DyGaH4F2 (I4/mmm)

DyGaH4F2 was built from LuAlF6 (R-3) by replacing 66.7% of the F by H in an ordered pattern, then replacing Al by Ga, then replacing Lu by Dy.

How was it computed?
VASP relaxed the cell in PBEsol, with PBE PAW potentials (H, F, Ga_d, Dy), a 520 eV cutoff, Gaussian smearing of 0.02 eV, at least 30 steps in each loop of a response to a field. A copy was also relaxed with the machine-learned potential SevenNet-0.

Computing times, on virtual CPUs of a shared AMD EPYC server
Method | k-points | One run
PBEsol (VASP) | 6×6×6 | 7.5 min on 4 CPUs
B3PW91 (VASP) | 3×3×3 | 8.8 min on 8 CPUs
HSE06 (VASP) | 3×3×3 | 12 min on 8 CPUs
SevenNet-0 | n/a | under 1 s on 1 CPU
One run is the wall time to compute the 8-atom cell from scratch, at fixed geometry with those k-points, plus any analysis of its bands, orbitals and charges, which differs between methods. Semilocal runs correct the energies, forces and stresses of HSE06 (VASP) for a coarse k-mesh, and a single run's time leaves them out.

A machine-learned potential finds that this structure, once disturbed, distorts and gains at least 80 meV per atom. PBEsol: Without U the 4f levels lie too near the Fermi level. The spins were started parallel, and another order may lie lower.

Where are the atoms?
data_DyGaH4F2
_symmetry_space_group_name_H-M 'I4/mmm'
_symmetry_Int_Tables_number 139
_cell_length_a 5.384
_cell_length_b 5.384
_cell_length_c 8.356
_cell_angle_alpha 90
_cell_angle_beta 90
_cell_angle_gamma 90
loop_
_atom_site_label
_atom_site_fract_x
_atom_site_fract_y
_atom_site_fract_z
H1 0.2804 0.2804 0
F1 0 0 0.2538
Ga1 0 0 0.5
Dy1 0 0 0

Dy has 2 F at 2.12 and 4 H at 2.13 Å; Ga has 2 F at 2.06 and 4 H at 1.67 Å.

What does the calculation predict?
Property | PBEsol | SevenNet-0
Formation energy (eV/atom) | −1.085 | −1.097
Spin moment per atom (μB) | 0.61 | n/a
Volume per atom (Å³) | 15.14 | 15.38

It has no band gap in PBEsol.

What is known of its stability?
At 0 K, SevenNet-0 finds it unstable against strain.